Computed properties of NiIr (Pmmm)

This crystal was built from Ir (Fm-3m) by making a 3 + 3 superlattice of Ir and Ni (110) planes.

PBE: plane-wave DFT (VASP), gave the structure
PET-OMat-S: machine-learned potential, relaxed for itself
PBEsol: plane-wave DFT (Quantum ESPRESSO), at the PBE geometry

Computing times, on virtual CPUs of a shared server
Method | k-points | One run
PBE (VASP) | 13×9×5 | not given
PBEsol (Quantum ESPRESSO) | 13×9×5 | 9.7 min on 6 CPUs
PET-OMat-S | n/a | under 1 s on 1 CPU
One run is the wall time to compute the 6-atom cell from scratch, at fixed geometry with those k-points, plus any analysis of its bands, orbitals and charges, which differs between methods.

The plasma energy is the unscreened one, from the bands' slopes on the Fermi surface, which was sampled on a fine grid of its own, and not on the k-mesh. It is not the plasmon's energy, which is shifted by transitions between bands. Among metals that have been measured, Drude fits to optical data mostly come within 10% of such values for simple and noble metals. They are up to about 40% lower for transition metals and their compounds, and lower still for strongly correlated ones. The mean over directions is a root mean square. Spin-orbit coupling can matter with Ir: in tests on metals with 5d elements, it lowered the plasma energy by 5% typically and 17% at most. The spins were started parallel, and another order may lie lower.

Property | PBE | PET-OMat-S | PBEsol
Formation energy (eV/atom) | 0.035 | 0.038 | n/a
Spin moment per atom (μB) | 0.15 | n/a | 0.21
Volume per atom (Å³) | 12.89 | 12.86 | n/a
Drude plasma energy (mean over directions), in eV | 5.21 | n/a | n/a

It has no band gap in PBE, and the states at the Fermi level are mainly Ni d and Ir d.

At 0 K, PET-OMat-S finds no imaginary vibration in a supercell of 48 atoms. In PBE it is unstable against its elements.

The crystal is orthorhombic (Pmmm). Its primitive cell in fractional coordinates:
a, b, c = 2.674, 3.726, 7.765 Å; α, β, γ = 90°, 90°, 90°
Ni 0 0 0.0096
Ni 0 0 0.3237
Ni 0.5 0.5 0.1667
Ir 0 0 0.6667
Ir 0.5 0.5 0.4861
Ir 0.5 0.5 0.8472